Relaxed structures: TaNbN2

The Nb and Ta atoms of TaNbN2 were arranged in different patterns on the sites that they share. All patterns used one cell of 12 atoms with 6 of these sites, and the atoms and the lattice relaxed.

TaNbN2 (Amm2), Amm2 order with 42% unlike pairs, relaxed in PBEsol (VASP):
{"group": "Amm2", "cell": {"a": 5.731, "b": 2.93, "c": 15.224}, "sites": [["N", "4c", 0.2495, 0, 0.8878], ["N", "4c", 0.2503, 0, 0.5561], ["N", "4c", 0.2512, 0, 0.2227], ["Nb", "2a", 0, 0, 0.0004], ["Nb", "2a", 0, 0, 0.6667], ["Nb", "2b", 0.5, 0, 0.0002], ["Ta", "2a", 0, 0, 0.3329], ["Ta", "2b", 0.5, 0, 0.3334], ["Ta", "2b", 0.5, 0, 0.6664]]}
